Monoclinic B2ClBr5 from first principles

The starting structure is a calculated one from the Open Quantum Materials Database.

We optimised the atoms and lattice with plane-wave HSE06+D3 in VASP, keeping the symmetry. For comparison we relaxed it with r2SCAN+D3(BJ) (our DFT code) and the machine-learned potential PET-MAD-S 1.6+D3(BJ).

Computing times, on virtual CPUs of a shared AMD EPYC server
Method | k-points | One run
HSE06+D3 (VASP) | 2×2×2 | not given
r2SCAN+D3(BJ) (our DFT code) | 5×4×5 | 68 s on 1 CPU
r2SCAN (VASP) | 5×4×5 | not given
HSE06+BSE (VASP) | 4×4×4 | not given
PET-MAD-S 1.6+D3(BJ) | n/a | under 1 s on 1 CPU
One run is the wall time to compute the 8-atom cell from scratch, at fixed geometry with those k-points, plus any analysis of its bands, orbitals and charges, which differs between methods. Semilocal runs correct the energies, forces and stresses of HSE06+D3 (VASP) for a coarse k-mesh, and a single run's time leaves them out. The time of a method with +BSE in its name includes its semilocal bands and screening, but not the run whose gap it borrows.

The formation energy's elemental references include the Br2 molecule. HSE06+D3 (VASP): In tests on layered crystals, this functional mostly had a layer's own lattice within 1%, but put the layers 2 to 3% too far apart. The HSE06+D3 k-mesh is coarse, which can put its gap about 0.1 eV off.

The crystal is monoclinic (Pm). Its primitive cell in extended XYZ format, in Å:
8
Lattice="6.5708 0 0.0076 0 7.1991 0 -3.2769 0 5.7242" pbc="T T T"
B 0.015 0 0.017
B 3.32 3.6 1.898
Cl 5.045 3.6 1.996
Br 1.419 0 5.644
Br 0.866 0 1.708
Br -2.226 0 4.156
Br 2.273 3.6 3.478
Br 2.461 3.6 0.207

Property | HSE06+D3 | r2SCAN+D3(BJ) | PET-MAD-S 1.6+D3(BJ)
Band gap (eV) | 5.07 | 4.10 | n/a
Formation energy (eV/atom) | n/a | −0.838 | −0.852
Volume per atom (Å³) | 33.87 | 29.98 | 29.29
Bulk modulus (GPa) | n/a | n/a | 8
Harmonic-mean electron mass (m_e) | n/a | 2.044 | n/a

In HSE06+D3 the gap is indirect; the conduction edge is mainly B p and Br p. Local-orbital vdW-DF in the program SIESTA disagrees on the harmonic-mean electron mass, giving 3.443 m_e. TASK in the program GPAW has no result, as it didn't converge within the allowed steps. Excitons were added by the Bethe-Salpeter equation (HSE06+BSE, in VASP), on PBEsol bands moved rigidly to the gap of HSE06+D3. In tests, such excitons' binding energies lay up to 35% above those of published calculations. The ions are held still. In a polar crystal their screening weakens the real binding, at times severalfold if it is well under 1 eV. HSE06's gap is often 1 to 3 eV too narrow in a wide-gap crystal, and about 1 eV in a thin film, which puts the excitons too low by as much, and an index up to 15% too high. In HSE06+BSE, the lowest direct exciton's binding energy is 2.89 eV and the lowest bright exciton's energy is 3.71 eV. The binding energy counts from the smallest direct gap, and that exciton is dark or weak.

At 0 K, HSE06+D3 finds no imaginary vibration at the zone centre.